Computed properties of ZrSnS2Se2 (Pmn21)

The starting structure is a calculated one from the Open Quantum Materials Database.

How was it computed?
Structure relaxed by rVV10 in our DFT code. Relaxed separately: the machine-learned potential PET-OMat-S+D3(BJ).

Computing times, on virtual CPUs of a shared AMD EPYC server
Method | k-points | One run
rVV10 (our DFT code) | 7×4×2 | 59 s on 1 CPU
MS-B86bl (VASP) | 7×4×2 | not given
r2SCAN+D3(BJ) (GPAW) | 7×4×2 | not given
PET-OMat-S+D3(BJ) | n/a | under 1 s on 1 CPU
One run is the wall time to compute the 12-atom cell from scratch, at fixed geometry with those k-points, plus any analysis of its bands, orbitals and charges, which differs between methods.

The formation energy's elemental references include the S8 molecule. The geometry comes from the rVV10 functional, which tends to make lattice constants too large, by up to about 3%.

Where are the atoms?
data_ZrSnS2Se2
_symmetry_space_group_name_H-M 'Pmn21'
_symmetry_Int_Tables_number 31
_cell_length_a 3.784
_cell_length_b 6.758
_cell_length_c 11.913
_cell_angle_alpha 90
_cell_angle_beta 90
_cell_angle_gamma 90
loop_
_atom_site_label
_atom_site_fract_x
_atom_site_fract_y
_atom_site_fract_z
S1 0 0.0675 0.6164
S2 0 0.755 0.3777
Se1 0 0.4165 0.1366
Se2 0 0.7487 0.8632
Zr1 0 0.0897 0.9933
Sn1 0 0.4082 0.5043

Zr has 4 S at 2.56 to 2.62 and 2 Se at 2.78 to 2.79 Å; Sn has 2 S at 2.66 to 2.79 and 4 Se at 2.73 to 2.74 Å.

What is known of its stability?
At 0 K, rVV10 finds no imaginary vibration at the zone centre.

What does the calculation predict?
Property | rVV10 | PET-OMat-S+D3(BJ)
Formation energy (eV/atom) | −0.910 | −0.935
Volume per atom (Å³) | 25.38 | 24.11
Bulk modulus (GPa) | 36 | 35
Shear modulus (GPa) | 15 | 18
Highest TO phonon at Γ (cm⁻¹) | 302 | 315

It has no band gap in rVV10.